Relaxed structures: AgCuHgGeSe4

A uniaxial stress strained AgCuHgGeSe4 along [100]. Positive strain is tensile. Indices refer to the conventional cell of the ordered crystal (Ama2). The atoms and the rest of the lattice relaxed, so that the only stress is the imposed one.

AgCuHgGeSe4 (Ama2), -2.4% uniaxial strain along [100], relaxed in r2SCAN (VASP):
{"group": "Ama2", "cell": {"a": 8.437, "b": 8.263, "c": 11.519}, "sites": [["Ag", "4b", 0.25, 0.2362, 0.75], ["Cu", "4b", 0.25, 0.2406, 0.2488], ["Ge", "4a", 0, 0, 0.0067], ["Hg", "4a", 0, 0, 0.4903], ["Se", "4b", 0.25, 0.0062, 0.3634], ["Se", "4b", 0.25, 0.4755, 0.381], ["Se", "8c", 0.0158, 0.2357, 0.1299]]}

AgCuHgGeSe4 (Ama2), -2.4% uniaxial strain along [100], relaxed in PBEsol (VASP):
{"group": "Ama2", "cell": {"a": 8.402, "b": 8.213, "c": 11.357}, "sites": [["Ag", "4b", 0.25, 0.2412, 0.7492], ["Cu", "4b", 0.25, 0.243, 0.2489], ["Ge", "4a", 0, 0, 0.004], ["Hg", "4a", 0, 0, 0.4931], ["Se", "4b", 0.25, 0.0079, 0.3638], ["Se", "4b", 0.25, 0.4788, 0.3766], ["Se", "8c", 0.0148, 0.2375, 0.1322]]}

AgCuHgGeSe4 (Ama2), -1.2% uniaxial strain along [100], relaxed in r2SCAN (VASP):
{"group": "Ama2", "cell": {"a": 8.541, "b": 8.262, "c": 11.394}, "sites": [["Ag", "4b", 0.25, 0.2375, 0.7482], ["Cu", "4b", 0.25, 0.2408, 0.2486], ["Ge", "4a", 0, 0, 0.0054], ["Hg", "4a", 0, 0, 0.49], ["Se", "4b", 0.25, 0.0064, 0.3648], ["Se", "4b", 0.25, 0.4763, 0.3812], ["Se", "8c", 0.0161, 0.2351, 0.1309]]}

AgCuHgGeSe4 (Ama2), -1.2% uniaxial strain along [100], relaxed in PBEsol (VASP):
{"group": "Ama2", "cell": {"a": 8.505, "b": 8.204, "c": 11.238}, "sites": [["Ag", "4b", 0.25, 0.2419, 0.7478], ["Cu", "4b", 0.25, 0.243, 0.2482], ["Ge", "4a", 0, 0, 0.0026], ["Hg", "4a", 0, 0, 0.4926], ["Se", "4b", 0.25, 0.008, 0.3649], ["Se", "4b", 0.25, 0.4792, 0.3774], ["Se", "8c", 0.0149, 0.2369, 0.1332]]}

AgCuHgGeSe4 (Ama2), +1.2% uniaxial strain along [100], relaxed in r2SCAN (VASP):
{"group": "Ama2", "cell": {"a": 8.749, "b": 8.26, "c": 11.141}, "sites": [["Ag", "4b", 0.25, 0.2411, 0.7452], ["Cu", "4b", 0.25, 0.2429, 0.2477], ["Ge", "4a", 0, 0, 0.0025], ["Hg", "4a", 0, 0, 0.4892], ["Se", "4b", 0.25, 0.0083, 0.3672], ["Se", "4b", 0.25, 0.4786, 0.382], ["Se", "8c", 0.0165, 0.2342, 0.1331]]}

AgCuHgGeSe4 (Ama2), +1.2% uniaxial strain along [100], relaxed in PBEsol (VASP):
{"group": "Ama2", "cell": {"a": 8.712, "b": 8.198, "c": 10.988}, "sites": [["Ag", "4b", 0.25, 0.2437, 0.7455], ["Cu", "4b", 0.25, 0.2433, 0.2466], ["Ge", "4a", 0, 0, 0.9997], ["Hg", "4a", 0, 0, 0.4917], ["Se", "4b", 0.25, 0.0088, 0.3673], ["Se", "4b", 0.25, 0.4801, 0.3786], ["Se", "8c", 0.015, 0.2358, 0.1353]]}

AgCuHgGeSe4 (Ama2), +2.4% uniaxial strain along [100], relaxed in r2SCAN (VASP):
{"group": "Ama2", "cell": {"a": 8.852, "b": 8.261, "c": 11.012}, "sites": [["Ag", "4b", 0.25, 0.242, 0.7443], ["Cu", "4b", 0.25, 0.2422, 0.2467], ["Ge", "4a", 0, 0, 0.0007], ["Hg", "4a", 0, 0, 0.4892], ["Se", "4b", 0.25, 0.0084, 0.3687], ["Se", "4b", 0.25, 0.4786, 0.3821], ["Se", "8c", 0.0165, 0.2334, 0.1341]]}

AgCuHgGeSe4 (Ama2), +2.4% uniaxial strain along [100], relaxed in PBEsol (VASP):
{"group": "Ama2", "cell": {"a": 8.815, "b": 8.202, "c": 10.862}, "sites": [["Ag", "4b", 0.25, 0.2444, 0.7447], ["Cu", "4b", 0.25, 0.2429, 0.2457], ["Ge", "4a", 0, 0, 0.9983], ["Hg", "4a", 0, 0, 0.4914], ["Se", "4b", 0.25, 0.009, 0.3685], ["Se", "4b", 0.25, 0.4802, 0.3788], ["Se", "8c", 0.0149, 0.2351, 0.1363]]}

AgCuHgGeSe4 (Ama2), +2.4% uniaxial strain along [100], other dimensions held, relaxed in r2SCAN (VASP):
{"group": "Ama2", "cell": {"a": 8.852, "b": 8.26, "c": 11.27}, "sites": [["Ag", "4b", 0.25, 0.2421, 0.7448], ["Cu", "4b", 0.25, 0.243, 0.2472], ["Ge", "4a", 0, 0, 0.003], ["Hg", "4a", 0, 0, 0.4875], ["Se", "4b", 0.25, 0.009, 0.3677], ["Se", "4b", 0.25, 0.479, 0.3833], ["Se", "8c", 0.0167, 0.2345, 0.1332]]}

AgCuHgGeSe4 (Ama2), +2.4% uniaxial strain along [100], other dimensions held, relaxed in PBEsol (VASP):
{"group": "Ama2", "cell": {"a": 8.815, "b": 8.2, "c": 11.112}, "sites": [["Ag", "4b", 0.25, 0.2447, 0.7453], ["Cu", "4b", 0.25, 0.2434, 0.2459], ["Ge", "4a", 0, 0, 0.0001], ["Hg", "4a", 0, 0, 0.4903], ["Se", "4b", 0.25, 0.0097, 0.3678], ["Se", "4b", 0.25, 0.4804, 0.3796], ["Se", "8c", 0.015, 0.2361, 0.1355]]}
